Tetragonal CuBi2O6 from first principles

CuBi2O6 was built from MgBi2O6 (P42/mnm) by replacing Mg by Cu.

Method
Structure relaxed by r2SCAN in the program VASP. Relaxed separately: PBE (VASP) and the machine-learned potential SevenNet-l3i5.

Computing times, on virtual CPUs of a shared server
Method | k-points | One run
r2SCAN (VASP) | 7×7×4 | 4.3 min on 16 CPUs
PBE (VASP) | 7×7×4 | 2.8 min on 6 CPUs
SevenNet-l3i5 | n/a | 1.6 s on 1 CPU
One run is the wall time to compute the 18-atom cell from scratch, at fixed geometry with those k-points, plus any analysis of its bands, orbitals and charges, which differs between methods.

The density of states is a broadened average over interpolated bands, and can be 20% or more from the value at the Fermi level itself. The orbitals' densities at the program's own Fermi level add up to more than the r2SCAN density of states. Two such values in three are over 10% too low, and some by half.

Structure
The crystal is tetragonal (P42/mnm). Its primitive cell in extended XYZ format, in Å:
18
Lattice="4.8077 0 0 0 4.8077 0 0 0 9.9118" pbc="T T T"
O 3.316 3.316 6.56
O 1.492 1.492 6.56
O 3.316 3.316 3.352
O 0.912 3.896 1.604
O 3.896 0.912 1.604
O 3.896 0.912 8.308
O 1.413 1.413 0
O 0.99 3.817 4.956
O 3.817 0.99 4.956
O 3.394 3.394 0
O 1.492 1.492 3.352
O 0.912 3.896 8.308
Cu 0 0 0
Cu 2.404 2.404 4.956
Bi 2.404 2.404 8.262
Bi 0 0 3.306
Bi 2.404 2.404 1.65
Bi 0 0 6.606

Stability
At 0 K, SevenNet-l3i5 finds no imaginary vibration in a supercell of 72 atoms.

Properties
Method | Formation energy (eV/atom) | Volume per atom (Å³) | Bulk modulus (GPa) | Density of states within 0.4 eV of E_F (states/eV per atom)
r2SCAN | −0.826 | 12.73 | n/a | 0.45
PBE | −0.706 | 13.30 | n/a | 0.48
SevenNet-l3i5 | −0.696 | 13.48 | 121 | n/a

It has no band gap in r2SCAN, and the states at the Fermi level are mainly Cu d and O p.